Relaxed structures: FeMoSi2

The outermost plane of Mo on both faces of a (001) film of FeMoSi2 was replaced by Cr, Ta or W. The film has 16 atoms in its cell. They relaxed, at the in-plane lattice that an earlier step gave it.

A (001) film of FeMoSi2, about 9 Å thick (on the ordered crystal's own axes), spin-polarized, relaxed in PBEsol:
16
Lattice="4.621 0 0 0 4.6501 0 0 0 21.1504" pbc="T T F"
Mo 2.978 2.918 6.571
Si 3.96 0.58 6.88
Si 0.696 2.757 7.472
Fe 1.624 0.453 7.67
Si 2.973 1.875 8.836
Fe 4.026 4.067 8.931
Si 1.627 4.185 9.791
Mo 0.6 1.77 9.949
Mo 2.91 2.693 11.201
Si 3.937 0.278 11.359
Fe 1.715 0.396 12.219
Si 0.662 2.589 12.314
Fe 3.935 4.01 13.481
Si 3.006 1.707 13.679
Si 1.65 3.884 14.271
Mo 0.668 1.545 14.579

A (001) film of FeMoSi2, about 9 Å thick (on the ordered crystal's own axes), with Cr for the outermost Mo, spin-polarized, relaxed in PBEsol:
16
Lattice="4.621 0 0 0 4.6501 0 0 0 21.0063" pbc="T T F"
Cr 3 2.978 6.646
Si 3.956 0.636 6.822
Si 0.723 2.745 7.405
Fe 1.619 0.459 7.543
Si 2.962 1.787 8.831
Fe 4.006 4.038 8.828
Si 1.624 4.165 9.666
Mo 0.594 1.756 9.862
Mo 2.905 2.708 11.144
Si 3.934 0.299 11.34
Fe 1.696 0.426 12.178
Si 0.651 2.676 12.175
Fe 3.93 4.005 13.463
Si 3.033 1.718 13.601
Si 1.645 3.828 14.184
Cr 0.689 1.486 14.36

A (001) film of FeMoSi2, about 9 Å thick (on the ordered crystal's own axes), with Ta for the outermost Mo, spin-polarized, relaxed in PBEsol:
16
Lattice="4.621 0 0 0 4.6501 0 0 0 21.0063" pbc="T T F"
Ta 3.005 3.094 6.512
Si 4.074 0.719 6.626
Fe 1.667 0.416 7.487
Si 0.758 2.617 7.466
Fe 3.918 3.952 8.612
Si 2.963 1.692 8.837
Si 1.528 4.129 9.61
Mo 0.57 1.715 9.911
Mo 2.88 2.748 11.095
Si 3.838 0.335 11.396
Si 0.653 2.771 12.169
Fe 1.608 0.512 12.394
Si 3.069 1.847 13.54
Fe 3.978 4.047 13.52
Si 1.763 3.744 14.38
Ta 0.695 1.37 14.494
